TlSbTeSe (P4/mmm)

This crystal was derived from TlBiSSe (P4/mmm; itself made from TlBiSe2 by substitution) by replacing S by Te, then replacing Bi by Sb.

Method
PBE: plane-wave DFT (GPAW), gave the structure
PET-OMAD-S: machine-learned potential, relaxed for itself
LDA: plane-wave DFT (VASP), relaxed for itself

Computing times, on virtual CPUs of a shared server
Method | k-points | One run
PBE (GPAW) | 8×8×6 | 1.9 min on 2 CPUs
LDA (VASP) | 8×8×6 | not given
r2SCAN (VASP) | 8×8×6 | not given
HSEsol (VASP) | 4×4×3 | not given
PET-OMAD-S | n/a | under 1 s on 1 CPU
One run is the wall time to compute the 4-atom cell from scratch, at fixed geometry with those k-points, plus any analysis of its bands, orbitals and charges, which differs between methods.

A machine-learned potential finds that this structure, once disturbed, distorts and gains at least 82 meV per atom.

Structure
The crystal is tetragonal (P4/mmm). Its primitive cell in fractional coordinates:
a, b, c = 4.383, 4.383, 6.242 Å; α, β, γ = 90°, 90°, 90°
Te 0.5 0.5 0
Se 0 0 0.5
Tl 0 0 0
Sb 0.5 0.5 0.5

Tl has 2 Se at 3.12 and 4 Te at 3.10 Å; Sb has 4 Se at 3.10 and 2 Te at 3.12 Å.

Properties
Formation energy (eV/atom): PBE gives −0.125, PET-OMAD-S gives −0.127, LDA gives −0.140
Volume per atom (Å³): PBE gives 29.97, PET-OMAD-S gives 28.61, LDA gives 27.88
Bulk modulus (GPa): PBE gives 45, PET-OMAD-S gives 53
Shear modulus (GPa): PBE gives 18, PET-OMAD-S gives 13
Debye temperature from elasticity (K): PBE gives 167, PET-OMAD-S gives 145
Highest TO phonon at Γ (cm⁻¹): PET-OMAD-S gives 120

It has no band gap in PBE.

Stability
At 0 K, PBE in the program VASP finds it unstable, with imaginary vibration at the zone centre (down to 67i cm⁻¹).